Crystal record: RbLaSi4 (C2221)

RbLaSi4 was built from CsLaSi4 (C2221; itself made from BaSi2 by substitution) by replacing Cs by Rb.

Method
We optimised the atoms and lattice with plane-wave PBEsol in VASP, keeping the symmetry. For comparison we relaxed it with the machine-learned potential PET-OMat-S.

Computing times, on virtual CPUs of a shared server
Method | k-points | One run
PBEsol (VASP) | 5×5×5 | 3.2 min on 1 CPU
PET-OMat-S | n/a | under 1 s on 1 CPU
One run is the wall time to compute the 12-atom cell from scratch, at fixed geometry with those k-points, plus any analysis of its bands, orbitals and charges, which differs between methods.

The density of states is a broadened average over interpolated bands, and can be 20% or more from the value at the Fermi level itself.

Structure
The crystal is orthorhombic (C2221). Its primitive cell in fractional coordinates:
a, b, c = 6.565, 6.565, 6.45 Å; α, β, γ = 90°, 90°, 91.02°
Si 0.1577 0.5873 0.7134
Si 0.9269 0.6838 0.4508
Si 0.4127 0.8423 0.7866
Si 0.0731 0.3162 0.9508
Si 0.5873 0.1577 0.2866
Si 0.3162 0.0731 0.0492
Si 0.6838 0.9269 0.5492
Si 0.8423 0.4127 0.2134
Rb 0.3837 0.6163 0.25
Rb 0.6163 0.3837 0.75
La 0.1327 0.1327 0.5
La 0.8673 0.8673 0

Properties
Property | Method and value
Formation energy (eV/atom) | PBEsol gives −0.207, PET-OMat-S gives −0.143
Volume per atom (Å³) | PBEsol gives 23.16, PET-OMat-S gives 23.88
Bulk modulus (GPa) | PET-OMat-S gives 55
Density of states within 0.4 eV of E_F (states/eV per atom) | PBEsol gives 0.28

It has no band gap in PBEsol.

Stability
At 0 K, PET-OMat-S finds no imaginary vibration at the zone centre.